Tetragonal AgCuIn from first principles

This crystal was built from AgCuSn (I4/mmm; itself made from CuAuSn by substitution) by replacing Sn by In.

Method
We optimised the atoms and lattice with plane-wave r2SCAN in VASP, keeping the symmetry. We then ran the hybrid HSE06 (VASP) on the result. For comparison we relaxed it with PBEsol (VASP) and the machine-learned potential PET-MAD-S 1.6.

Computing times, on virtual CPUs of a shared Intel Xeon server
Method | k-points | One run
r2SCAN (VASP) | 9×9×9 | not given
r2SCAN (GPAW) | 9×9×9 | 6.3 min on 8 CPUs
PBEsol (VASP) | 9×9×9 | not given
SCAN (VASP) | 9×9×9 | not given
MS-PBEl (VASP) | 9×9×9 | not given
HSE06 (VASP) | 8×8×8 | not given
PET-MAD-S 1.6 | n/a | under 1 s on 1 CPU
One run is the wall time to compute the 6-atom cell from scratch, at fixed geometry with those k-points, plus any analysis of its bands, orbitals and charges, which differs between methods. HSE06 (VASP) takes its exact exchange from every second k-point along each axis.

A machine-learned potential finds that this structure, once disturbed, distorts and gains at least 38 meV per atom. HSE06 tends to make a metal's bands too wide and its moments too large, so a GGA is often nearer to measurement. The density of states is a broadened average over interpolated bands, and can be 20% or more from the value at the Fermi level itself.

Properties
Property | Method and value
Formation energy (eV/atom) | r2SCAN gives 0.069, PBEsol gives 0.062, PET-MAD-S 1.6 gives 0.066
Volume per atom (Å³) | r2SCAN gives 17.99, PBEsol gives 17.49, PET-MAD-S 1.6 gives 17.85
Density of states at E_F (states/eV per atom) | r2SCAN gives 0.39, HSE06 gives 0.30, PBEsol gives 0.40
Highest phonon at Γ (cm⁻¹) | PBEsol gives 180, PET-MAD-S 1.6 gives 174

It has no band gap in r2SCAN. It has none in HSE06 either.

Stability
At 0 K, PET-MAD-S 1.6 finds it unstable against strain. In r2SCAN it is unstable against its elements.

Structure
The crystal is tetragonal (I4/mmm). Its primitive cell in JSON:
{"lattice_angstrom": [[0.0, -4.0482, 0.0], [-4.0482, 0.0, 0.0], [2.0241, -2.0241, -6.5873]], "species": ["Cu", "Cu", "Ag", "Ag", "In", "In"], "fractional": [[0.0, 0.5, 0.0], [0.5, 0.0, 0.0], [0.8673, 0.1327, 0.2655], [0.1327, 0.8673, 0.7345], [0.6527, 0.3473, 0.6946], [0.3473, 0.6527, 0.3054]]}